Relaxed structures: BeZnGe2As4

In BeZnGe2As4, a fraction x of the Ge atoms was replaced by Si. Every composition used one cell of 8 atoms with 2 of these sites, and the atoms and the lattice relaxed.

BeZnGe2As4 (I-4), relaxed in PBEsol (VASP):
{"group": "I-4", "cell": {"a": 5.516, "c": 11.041}, "sites": [["As", "8g", 0.2336, 0.2364, 0.8802], ["Be", "2a", 0, 0, 0], ["Ge", "2b", 0, 0, 0.5], ["Ge", "2c", 0, 0.5, 0.25], ["Zn", "2d", 0, 0.5, 0.75]]}

BeZnGe2As4 (I-4), relaxed in WC (GPAW):
{"group": "I-4", "cell": {"a": 5.521, "c": 11.051}, "sites": [["As", "8g", 0.2333, 0.2367, 0.8801], ["Be", "2a", 0, 0, 0], ["Ge", "2b", 0, 0, 0.5], ["Ge", "2c", 0, 0.5, 0.25], ["Zn", "2d", 0, 0.5, 0.75]]}

BeZnGe2As4 (I-4), relaxed in GAM (VASP):
{"group": "I-4", "cell": {"a": 5.662, "c": 11.315}, "sites": [["As", "8g", 0.2357, 0.7625, 0.1196], ["Be", "2a", 0, 0, 0], ["Ge", "2b", 0, 0, 0.5], ["Ge", "2c", 0, 0.5, 0.25], ["Zn", "2d", 0, 0.5, 0.75]]}

BeZnSiGeAs4 (I-4), relaxed in WC (GPAW):
{"group": "I-4", "cell": {"a": 5.486, "c": 10.941}, "sites": [["As", "8g", 0.2396, 0.2431, 0.8827], ["Be", "2a", 0, 0, 0], ["Ge", "2c", 0, 0.5, 0.25], ["Si", "2b", 0, 0, 0.5], ["Zn", "2d", 0, 0.5, 0.75]]}

BeZnSiGeAs4 (I-4), relaxed in GAM (VASP):
{"group": "I-4", "cell": {"a": 5.601, "c": 11.159}, "sites": [["As", "8g", 0.2449, 0.754, 0.1163], ["Be", "2a", 0, 0, 0], ["Ge", "2c", 0, 0.5, 0.25], ["Si", "2b", 0, 0, 0.5], ["Zn", "2d", 0, 0.5, 0.75]]}

BeZnSiGeAs4 (I-4), relaxed in HSE06 (VASP):
{"group": "I-4", "cell": {"a": 5.494, "c": 10.954}, "sites": [["As", "8g", 0.2419, 0.7565, 0.117], ["Be", "2a", 0, 0, 0], ["Ge", "2c", 0, 0.5, 0.25], ["Si", "2b", 0, 0, 0.5], ["Zn", "2d", 0, 0.5, 0.75]]}

BeZnSi2As4 (I-4), relaxed in PBEsol (VASP):
{"group": "I-4", "cell": {"a": 5.452, "c": 10.808}, "sites": [["As", "8g", 0.2368, 0.7547, 0.1196], ["Be", "2a", 0, 0, 0], ["Si", "2b", 0, 0, 0.5], ["Si", "2c", 0, 0.5, 0.25], ["Zn", "2d", 0, 0.5, 0.75]]}

BeZnSi2As4 (I-4), relaxed in GAM (VASP):
{"group": "I-4", "cell": {"a": 5.553, "c": 10.948}, "sites": [["As", "8g", 0.2367, 0.7468, 0.1195], ["Be", "2a", 0, 0, 0], ["Si", "2b", 0, 0, 0.5], ["Si", "2c", 0, 0.5, 0.25], ["Zn", "2d", 0, 0.5, 0.75]]}
